Ge2SSe (Amm2)

This crystal was built from Pb2SSe (Amm2; itself made from PbS by substitution) by replacing Pb by Ge.

Structure relaxed by rev-vdW-DF2 in the program Quantum ESPRESSO. Also run on that structure: the hybrid HSE06@PBE (GPAW), r2SCAN+rVV10 (VASP) and LDA (GPAW).

Computing times, on virtual CPUs of a shared server
Method | k-points | One run
rev-vdW-DF2 (Quantum ESPRESSO) | 10×11×11 | not given
LDA (GPAW) | 10×11×11 | 3 min on 2 CPUs
r2SCAN+rVV10 (VASP) | 10×11×11 | not given
HSE06@PBE (GPAW) | 6×6×6 | 4.5 min on 2 CPUs
One run is the wall time to compute the 4-atom cell from scratch, at fixed geometry with those k-points, plus any analysis of its bands, orbitals and charges, which differs between methods.

A machine-learned potential finds that this structure, once disturbed, distorts and gains at least 23 meV per atom. The formation energy's elemental references include the S8 molecule. In r2SCAN+rVV10 and LDA, the conduction edge lies off the points of symmetry and was only roughly located, which at times puts the electron mass 10% or more off. In r2SCAN+rVV10 and LDA, the valence edge lies off the points of symmetry and was only roughly located, which at times puts the hole mass 10% or more off.

The crystal is orthorhombic, Amm2 (No. 38), with a = 3.952 Å, b = 3.940 Å, c = 11.058 Å. Its sites are S 2a (0, 0, 0.3557); Se 2b (1/2, 0, 0.6383); Ge 2b (1/2, 0, 0.8653), 2a (0, 0, 0.1407).

Property | Method and value
Band gap (eV) | rev-vdW-DF2 gives 0.44, HSE06@PBE gives 0.86, r2SCAN+rVV10 gives 0.56, LDA gives 0.37
Formation energy (eV/atom) | rev-vdW-DF2 gives −0.259
Volume per atom (Å³) | rev-vdW-DF2 gives 21.53
Harmonic-mean electron mass (m_e) | r2SCAN+rVV10 gives 0.277, LDA gives 0.237
Harmonic-mean hole mass (m_e) | r2SCAN+rVV10 gives 0.12, LDA gives 0.11

In rev-vdW-DF2 the gap is indirect; the valence edge is mainly Se p, Ge s and S p; the conduction edge is mainly Ge p. Local-orbital LDA in the program SIESTA disagrees on the band gap, giving 0.08 eV.

The polar vibrations of monochalcogenides of Ge, Sn or Pb are sensitive to the pseudopotential, the basis and, with a narrow gap or none, the k-mesh. Under one functional, two programs can differ on them by tens of cm⁻¹, and even on whether the cell is stable, so a difference between methods needn't come from the functional. At 0 K, local-orbital LDA in the program SIESTA finds it unstable, with imaginary vibration at the zone centre (down to 112i cm⁻¹).